Relaxed structures: Ti4Al2CN

Films of Ti4Al2CN with (10-10) faces were cut to different thicknesses. Each has the bulk's composition, and bare surfaces. The in-plane lattice was held at the bulk's, and all atoms relaxed.

The (10-10) surface of Ti4Al2CN (P-3m1), 5.3 Å film, relaxed in PBE (VASP):
16
Lattice="3.0338 0 0 0 13.6668 0 0 0 17.3789" pbc="T T F"
Al 0 10.071 5.745
Ti 0 1.849 7.159
Ti 0 5.025 7.212
C 1.517 0.498 7.386
N 1.517 6.334 7.41
Ti 0 7.727 7.818
Ti 0 12.746 7.836
Al 1.517 10.225 7.999
Al 0 3.442 9.38
Ti 1.517 0.921 9.543
Ti 1.517 5.94 9.561
N 0 7.333 9.969
C 0 13.169 9.992
Ti 1.517 8.642 10.167
Ti 1.517 11.818 10.22
Al 1.517 3.596 11.634

The (10-10) surface of Ti4Al2CN (P-3m1), 7.9 Å film, relaxed in PBE (VASP):
24
Lattice="3.0338 0 0 0 13.6668 0 0 0 20.0062" pbc="T T F"
Al 0 10.209 6.519
Ti 0 1.655 6.771
Ti 0 5.244 6.859
C 1.517 0.384 7.275
N 1.517 6.511 7.322
Ti 0 12.753 8.047
Ti 0 7.751 8.056
Al 0 3.433 8.795
Al 1.517 10.22 8.832
Ti 1.517 1.219 9.295
Ti 1.517 5.64 9.304
C 0 0 10.003
N 0 6.833 10.003
Ti 1.517 8.027 10.703
Ti 1.517 12.448 10.712
Al 1.517 3.447 11.174
Al 0 10.233 11.211
Ti 0 5.915 11.95
Ti 0 0.914 11.959
N 1.517 7.156 12.684
C 1.517 13.283 12.731
Ti 0 8.423 13.147
Ti 0 12.011 13.235
Al 0 3.458 13.487

The (10-10) surface of Ti4Al2CN (P-3m1), 10.5 Å film, relaxed in PBE (VASP):
32
Lattice="3.0338 0 0 0 13.6668 0 0 0 22.6336" pbc="T T F"
Ti 0 1.54 6.677
Al 0 10.216 6.681
Ti 0 5.391 6.783
C 1.517 0.302 7.229
N 1.517 6.606 7.328
Ti 0 7.802 8.139
Ti 0 12.716 8.076
Al 0 3.441 8.612
Al 1.517 10.232 9.038
Ti 1.517 1.228 9.206
Ti 1.517 5.625 9.259
C 0 0.015 9.985
N 0 6.824 10.016
Ti 1.517 7.974 10.821
Ti 1.517 12.531 10.82
Al 1.517 3.43 11.049
Al 0 10.237 11.585
Ti 0 1.136 11.813
Ti 0 5.693 11.812
N 1.517 6.843 12.617
C 1.517 13.652 12.649
Ti 0 8.042 13.374
Ti 0 12.439 13.427
Al 0 3.435 13.596
Al 1.517 10.226 14.021
Ti 1.517 5.865 14.495
Ti 1.517 0.951 14.558
N 0 7.06 15.305
C 0 13.365 15.404
Ti 1.517 8.276 15.85
Al 1.517 3.451 15.952
Ti 1.517 12.126 15.957

The (10-10) surface of Ti4Al2CN (P-3m1), 13.1 Å film, relaxed in PBE (VASP):
40
Lattice="3.0338 0 0 0 13.6668 0 0 0 25.2609" pbc="T T F"
Ti 0 1.508 6.674
Al 0 10.209 6.71
Ti 0 5.421 6.781
C 1.517 0.264 7.211
N 1.517 6.634 7.334
Ti 0 12.693 8.08
Ti 0 7.817 8.163
Al 0 3.448 8.593
Al 1.517 10.229 9.084
Ti 1.517 1.217 9.172
Ti 1.517 5.649 9.252
C 0 0.005 9.974
N 0 6.839 10.03
Ti 1.517 12.531 10.823
Ti 1.517 7.973 10.867
Al 1.517 3.434 11.015
Al 0 10.246 11.695
Ti 0 1.158 11.771
Ti 0 5.669 11.807
C 1.517 0 12.63
N 1.517 6.833 12.63
Ti 0 7.998 13.453
Ti 0 12.509 13.49
Al 0 3.42 13.566
Al 1.517 10.233 14.245
Ti 1.517 1.136 14.438
Ti 1.517 5.693 14.394
N 0 6.828 15.231
C 0 13.662 15.286
Ti 1.517 8.018 16.009
Ti 1.517 12.45 16.089
Al 1.517 3.438 16.177
Al 0 10.219 16.668
Ti 0 5.85 17.098
Ti 0 0.974 17.181
N 1.517 7.032 17.927
C 1.517 13.402 18.05
Ti 0 8.245 18.48
Al 0 3.458 18.55
Ti 0 12.159 18.587
